Relaxed structures: ZrRh3Ge2

Films of ZrRh3Ge2 with (10-10) faces were cut to different thicknesses. Each has the bulk's composition, and bare surfaces. Indices refer to the conventional cell of the ordered crystal (P63/mmc). The in-plane lattice was held at the bulk's, and all atoms relaxed.

ZrRh3Ge2 (P63/mmc), relaxed in PBEsol (our DFT code):
{"group": "P6_3/mmc", "cell": {"a": 4.235, "c": 11.611}, "sites": [["Ge", "4f", "1/3", "2/3", 0.5937], ["Rh", "2a", 0, 0, 0], ["Rh", "4f", "1/3", "2/3", 0.1262], ["Zr", "2b", 0, 0, 0.25]]}

ZrRh3Ge2 (P63/mmc), relaxed in vdW-DF3-opt1 (Quantum ESPRESSO):
{"group": "P6_3/mmc", "cell": {"a": 4.251, "c": 11.627}, "sites": [["Ge", "4f", "1/3", "2/3", 0.5947], ["Rh", "2a", 0, 0, 0], ["Rh", "4f", "1/3", "2/3", 0.1261], ["Zr", "2b", 0, 0, 0.25]]}

The (10-10) surface of ZrRh3Ge2 (P63/mmc), 3.7 Å film, relaxed in r2SCAN (our DFT code):
12
Lattice="4.2517 0 0 0 11.7202 0 0 0 15.4453" pbc="T T F"
Rh 0 1.632 6.609
Rh 0 4.228 6.609
Ge 0 6.759 6.554
Ge 0 10.821 6.554
Zr 2.126 8.79 7.624
Rh 2.126 0 7.723
Rh 2.126 5.86 7.723
Zr 2.126 2.93 7.821
Rh 0 7.492 8.836
Rh 0 10.088 8.836
Ge 0 0.899 8.891
Ge 0 4.961 8.891

The (10-10) surface of ZrRh3Ge2 (P63/mmc), 3.7 Å film, relaxed in PBEsol (our DFT code):
12
Lattice="4.2353 0 0 0 11.6106 0 0 0 15.4453" pbc="T T F"
Rh 0 1.61 6.603
Rh 0 4.195 6.603
Ge 0 6.718 6.552
Ge 0 10.698 6.552
Zr 2.118 8.708 7.644
Rh 2.118 0 7.723
Rh 2.118 5.805 7.723
Zr 2.118 2.903 7.801
Rh 0 7.416 8.842
Rh 0 10 8.842
Ge 0 0.912 8.894
Ge 0 4.893 8.894

The (10-10) surface of ZrRh3Ge2 (P63/mmc), 3.7 Å film, relaxed in vdW-DF3-opt1 (Quantum ESPRESSO):
12
Lattice="4.2516 0 0 0 11.6263 0 0 0 15.4453" pbc="T T F"
Ge 0 6.735 6.535
Ge 0 10.705 6.535
Rh 0 1.609 6.603
Rh 0 4.204 6.603
Rh 2.126 0 7.723
Rh 2.126 5.813 7.723
Zr 2.126 8.72 7.657
Zr 2.126 2.907 7.788
Rh 0 7.422 8.842
Rh 0 10.017 8.842
Ge 0 0.921 8.91
Ge 0 4.892 8.91

The (10-10) surface of ZrRh3Ge2 (P63/mmc), 7.3 Å film, relaxed in r2SCAN (our DFT code):
24
Lattice="4.2517 0 0 0 11.7202 0 0 0 19.1131" pbc="T T F"
Rh 0 1.56 6.557
Rh 0 4.3 6.557
Ge 0 6.851 6.554
Ge 0 10.729 6.554
Zr 2.126 2.93 7.61
Rh 2.126 6.016 7.618
Rh 2.126 11.564 7.618
Zr 2.126 8.79 7.707
Ge 0 1.088 8.896
Ge 0 4.772 8.896
Rh 0 7.303 9.063
Rh 0 10.277 9.063
Rh 2.126 1.443 10.05
Rh 2.126 4.417 10.05
Ge 2.126 6.949 10.217
Ge 2.126 10.632 10.217
Zr 0 2.93 11.407
Rh 0 0.156 11.495
Rh 0 5.704 11.495
Zr 0 8.79 11.503
Ge 2.126 0.991 12.559
Ge 2.126 4.869 12.559
Rh 2.126 7.42 12.556
Rh 2.126 10.16 12.556

The (10-10) surface of ZrRh3Ge2 (P63/mmc), 7.3 Å film, relaxed in PBEsol (our DFT code):
24
Lattice="4.2353 0 0 0 11.6106 0 0 0 19.1131" pbc="T T F"
Rh 0 1.546 6.578
Rh 0 4.259 6.578
Ge 0 6.797 6.558
Ge 0 10.618 6.558
Zr 2.118 2.903 7.628
Rh 2.118 5.933 7.649
Rh 2.118 11.482 7.649
Zr 2.118 8.708 7.711
Ge 0 1.084 8.916
Ge 0 4.721 8.916
Rh 0 7.257 9.043
Rh 0 10.159 9.043
Rh 2.118 1.451 10.07
Rh 2.118 4.354 10.07
Ge 2.118 6.889 10.197
Ge 2.118 10.527 10.197
Zr 0 2.903 11.402
Rh 0 0.128 11.464
Rh 0 5.677 11.464
Zr 0 8.708 11.485
Rh 2.118 7.351 12.535
Rh 2.118 10.065 12.535
Ge 2.118 0.992 12.555
Ge 2.118 4.813 12.555

The (10-10) surface of ZrRh3Ge2 (P63/mmc), 7.3 Å film, relaxed in vdW-DF3-opt1 (Quantum ESPRESSO):
24
Lattice="4.2516 0 0 0 11.6263 0 0 0 19.1131" pbc="T T F"
Ge 0 6.825 6.534
Ge 0 10.614 6.534
Rh 0 1.543 6.559
Rh 0 4.27 6.559
Zr 2.126 2.907 7.605
Rh 2.126 5.957 7.625
Rh 2.126 11.483 7.625
Zr 2.126 8.72 7.722
Ge 0 1.095 8.903
Ge 0 4.718 8.903
Rh 0 7.256 9.052
Rh 0 10.183 9.052
Rh 2.126 1.443 10.061
Rh 2.126 4.37 10.061
Ge 2.126 6.908 10.21
Ge 2.126 10.531 10.21
Zr 0 2.907 11.391
Rh 0 0.144 11.488
Rh 0 5.669 11.488
Zr 0 8.72 11.509
Ge 2.126 1.012 12.579
Ge 2.126 4.801 12.579
Rh 2.126 7.356 12.554
Rh 2.126 10.083 12.554

The (10-10) surface of ZrRh3Ge2 (P63/mmc), 11.0 Å film, relaxed in r2SCAN (our DFT code):
36
Lattice="4.2517 0 0 0 11.7202 0 0 0 22.781" pbc="T T F"
Ge 0 6.814 6.532
Ge 0 10.766 6.532
Rh 0 1.581 6.602
Rh 0 4.279 6.602
Zr 2.126 8.79 7.613
Zr 2.126 2.93 7.706
Rh 2.126 5.977 7.703
Rh 2.126 11.603 7.703
Ge 0 1.03 8.911
Ge 0 4.83 8.911
Rh 0 7.379 8.987
Rh 0 10.201 8.987
Ge 2.126 6.977 10.144
Ge 2.126 10.603 10.144
Rh 2.126 1.448 10.154
Rh 2.126 4.412 10.154
Zr 0 2.93 11.31
Rh 0 0 11.391
Rh 0 5.86 11.391
Zr 0 8.79 11.471
Ge 2.126 1.117 12.637
Ge 2.126 4.743 12.637
Rh 2.126 7.309 12.627
Rh 2.126 10.272 12.627
Rh 0 1.519 13.794
Rh 0 4.341 13.794
Ge 0 6.89 13.87
Ge 0 10.69 13.87
Rh 2.126 0.117 15.078
Rh 2.126 5.743 15.078
Zr 2.126 8.79 15.075
Zr 2.126 2.93 15.168
Ge 0 0.954 16.249
Ge 0 4.906 16.249
Rh 0 7.441 16.179
Rh 0 10.139 16.179

The (10-10) surface of ZrRh3Ge2 (P63/mmc), 11.0 Å film, relaxed in PBEsol (our DFT code):
36
Lattice="4.2353 0 0 0 11.6106 0 0 0 22.781" pbc="T T F"
Ge 0 6.764 6.544
Ge 0 10.652 6.544
Rh 0 1.566 6.61
Rh 0 4.24 6.61
Zr 2.118 8.708 7.637
Zr 2.118 2.903 7.713
Rh 2.118 5.905 7.723
Rh 2.118 11.511 7.723
Ge 0 1.039 8.923
Ge 0 4.766 8.923
Rh 0 7.314 8.991
Rh 0 10.102 8.991
Rh 2.118 1.445 10.161
Rh 2.118 4.361 10.161
Ge 2.118 6.925 10.152
Ge 2.118 10.491 10.152
Zr 0 2.903 11.312
Rh 0 0 11.391
Rh 0 5.805 11.391
Zr 0 8.708 11.47
Ge 2.118 1.119 12.629
Ge 2.118 4.686 12.629
Rh 2.118 7.25 12.62
Rh 2.118 10.166 12.62
Rh 0 1.508 13.79
Rh 0 4.297 13.79
Ge 0 6.844 13.858
Ge 0 10.572 13.858
Rh 2.118 0.1 15.058
Zr 2.118 2.903 15.144
Rh 2.118 5.705 15.058
Zr 2.118 8.708 15.068
Ge 0 0.959 16.237
Ge 0 4.846 16.237
Rh 0 7.371 16.171
Rh 0 10.045 16.171

The (10-10) surface of ZrRh3Ge2 (P63/mmc), 11.0 Å film, relaxed in vdW-DF3-opt1 (Quantum ESPRESSO):
36
Lattice="4.2516 0 0 0 11.6263 0 0 0 22.781" pbc="T T F"
Ge 0 6.784 6.511
Ge 0 10.656 6.511
Rh 0 1.564 6.593
Rh 0 4.249 6.593
Zr 2.126 8.72 7.632
Zr 2.126 2.907 7.688
Rh 2.126 5.921 7.7
Rh 2.126 11.518 7.7
Ge 0 1.048 8.913
Ge 0 4.765 8.913
Rh 0 7.32 8.982
Rh 0 10.12 8.982
Ge 2.126 6.943 10.148
Ge 2.126 10.496 10.148
Rh 2.126 1.446 10.152
Rh 2.126 4.367 10.152
Zr 0 2.907 11.312
Rh 0 0 11.391
Rh 0 5.813 11.391
Zr 0 8.72 11.469
Ge 2.126 1.13 12.633
Ge 2.126 4.683 12.633
Rh 2.126 7.259 12.629
Rh 2.126 10.18 12.629
Rh 0 1.506 13.799
Rh 0 4.307 13.799
Ge 0 6.861 13.868
Ge 0 10.578 13.868
Rh 2.126 0.108 15.081
Zr 2.126 2.907 15.149
Rh 2.126 5.705 15.081
Zr 2.126 8.72 15.093
Rh 0 7.377 16.189
Rh 0 10.063 16.189
Ge 0 0.971 16.271
Ge 0 4.842 16.271
